Ba3La3YO9 (R3)

This crystal was derived from Ba3Y4O9 (R3) by replacing 75% of the Y by La in an ordered pattern.

VASP relaxed the cell in HSE06, with PBE PAW potentials (O, Y_sv, Ba_sv_GW, La), a 520 eV cutoff, Gaussian smearing of 0.02 eV, 25% exact exchange screened at 0.2 1/Å, and energies, forces and stresses corrected to twice the k-points along each axis by r2SCAN's change. A copy was also relaxed with r2SCAN (VASP) and the machine-learned potential SevenNet-l3i5.

Computing times, on virtual CPUs of a shared Intel Xeon server
Method | k-points | One run
HSE06 (VASP) | 2×2×2 | 4.8 min on 16 CPUs
r2SCAN (VASP) | 5×5×5 | 4.8 min on 12 CPUs
mBEEF (VASP) | 5×5×5 | 17 min on 2 CPUs
SevenNet-l3i5 | n/a | under 1 s on 1 CPU
One run is the wall time to compute the 16-atom cell from scratch, at fixed geometry with those k-points, plus any analysis of its bands, orbitals and charges, which differs between methods. Semilocal runs correct the energies, forces and stresses of HSE06 (VASP) for a coarse k-mesh, and a single run's time leaves them out.

The HSE06 k-mesh is coarse, which can put its gap about 0.1 eV off.

The crystal is trigonal (R3). Its primitive cell in extended XYZ format, in Å:
16
Lattice="3.1328 5.4261 0 -3.1328 5.4261 0 0 -3.6174 8.9375" pbc="T T T"
O 0.694 1.979 8.042
O -1.766 3.836 8.042
O 1.072 5.037 8.042
O -1.237 5.83 2.271
O 2.535 3.583 2.271
O -1.298 1.44 2.271
O -1.766 4.128 5.155
O 1.326 4.891 5.155
O 0.44 1.832 5.155
La 0 7.235 0.859
La 0 0 7.027
La 0 0 3.613
Y 0 3.617 6.441
Ba 0 0 0.073
Ba 0 7.235 4.51
Ba 0 3.617 2.848

At 0 K, SevenNet-l3i5 finds no imaginary vibration in a supercell of 64 atoms. Its HSE06 energy of mixing from Ba3Y4O9 and Ba3La4O9 in the R3 structure is +18 meV/atom.

Property | HSE06 | r2SCAN | SevenNet-l3i5
Band gap (eV) | 4.47 | 3.44 | n/a
Formation energy (eV/atom) | −3.213 | −3.382 | −3.080
Volume per atom (Å³) | 18.99 | 19.13 | 19.56
Bulk modulus (GPa) | n/a | n/a | 89
Harmonic-mean electron mass (m_e) | n/a | 0.586 | n/a

In HSE06 the gap is direct; the valence edge is mainly O p.